Relaxed structures: Sc3N2

Biaxial strain was applied to Sc3N2 in the (0001) plane. Positive strain is tensile. The atoms and the rest of the lattice relaxed, so that the only stress is the imposed one.

Sc3N2 (P-3m1), +0.5% biaxial strain in the (0001) plane, relaxed in r2SCAN:
{"group": "P-3m1", "cell": {"a": 3.227, "c": 7.906}, "sites": [["N", "2d", "1/3", "2/3", 0.8304], ["Sc", "1a", 0, 0, 0], ["Sc", "2d", "1/3", "2/3", 0.313]]}

Sc3N2 (P-3m1), +0.5% biaxial strain in the (0001) plane, relaxed in PBEsol:
{"group": "P-3m1", "cell": {"a": 3.203, "c": 7.837}, "sites": [["N", "2d", "1/3", "2/3", 0.8298], ["Sc", "1a", 0, 0, 0], ["Sc", "2d", "1/3", "2/3", 0.3133]]}

Sc3N2 (P-3m1), +0.5% biaxial strain in the (0001) plane, relaxed in HSE06:
{"group": "P-3m1", "cell": {"a": 3.219, "c": 7.888}, "sites": [["N", "2d", "1/3", "2/3", 0.8299], ["Sc", "1a", 0, 0, 0], ["Sc", "2d", "1/3", "2/3", 0.3127]]}

Sc3N2 (P-3m1), +1% biaxial strain in the (0001) plane, relaxed in r2SCAN:
{"group": "P-3m1", "cell": {"a": 3.243, "c": 7.892}, "sites": [["N", "2d", "1/3", "2/3", 0.8303], ["Sc", "1a", 0, 0, 0], ["Sc", "2d", "1/3", "2/3", 0.3127]]}

Sc3N2 (P-3m1), +1% biaxial strain in the (0001) plane, relaxed in PBEsol:
{"group": "P-3m1", "cell": {"a": 3.219, "c": 7.821}, "sites": [["N", "2d", "1/3", "2/3", 0.8297], ["Sc", "1a", 0, 0, 0], ["Sc", "2d", "1/3", "2/3", 0.313]]}

Sc3N2 (P-3m1), +1% biaxial strain in the (0001) plane, relaxed in HSE06:
{"group": "P-3m1", "cell": {"a": 3.235, "c": 7.875}, "sites": [["N", "2d", "1/3", "2/3", 0.8298], ["Sc", "1a", 0, 0, 0], ["Sc", "2d", "1/3", "2/3", 0.3124]]}

Sc3N2 (P-3m1), +1.5% biaxial strain in the (0001) plane, relaxed in r2SCAN:
{"group": "P-3m1", "cell": {"a": 3.259, "c": 7.878}, "sites": [["N", "2d", "1/3", "2/3", 0.8302], ["Sc", "1a", 0, 0, 0], ["Sc", "2d", "1/3", "2/3", 0.3124]]}

Sc3N2 (P-3m1), +1.5% biaxial strain in the (0001) plane, relaxed in PBEsol:
{"group": "P-3m1", "cell": {"a": 3.235, "c": 7.805}, "sites": [["N", "2d", "1/3", "2/3", 0.8296], ["Sc", "1a", 0, 0, 0], ["Sc", "2d", "1/3", "2/3", 0.3127]]}

Sc3N2 (P-3m1), +1.5% biaxial strain in the (0001) plane, relaxed in HSE06:
{"group": "P-3m1", "cell": {"a": 3.251, "c": 7.861}, "sites": [["N", "2d", "1/3", "2/3", 0.8297], ["Sc", "1a", 0, 0, 0], ["Sc", "2d", "1/3", "2/3", 0.3121]]}

Sc3N2 (P-3m1), +1.5% biaxial strain in the (0001) plane, other dimensions held, relaxed in r2SCAN:
{"group": "P-3m1", "cell": {"a": 3.259, "c": 7.921}, "sites": [["N", "2d", "1/3", "2/3", 0.8305], ["Sc", "1a", 0, 0, 0], ["Sc", "2d", "1/3", "2/3", 0.3116]]}

Sc3N2 (P-3m1), +1.5% biaxial strain in the (0001) plane, other dimensions held, relaxed in PBEsol:
{"group": "P-3m1", "cell": {"a": 3.235, "c": 7.852}, "sites": [["N", "2d", "1/3", "2/3", 0.83], ["Sc", "1a", 0, 0, 0], ["Sc", "2d", "1/3", "2/3", 0.3118]]}

Sc3N2 (P-3m1), +1.5% biaxial strain in the (0001) plane, other dimensions held, relaxed in HSE06:
{"group": "P-3m1", "cell": {"a": 3.251, "c": 7.902}, "sites": [["N", "2d", "1/3", "2/3", 0.8301], ["Sc", "1a", 0, 0, 0], ["Sc", "2d", "1/3", "2/3", 0.3114]]}
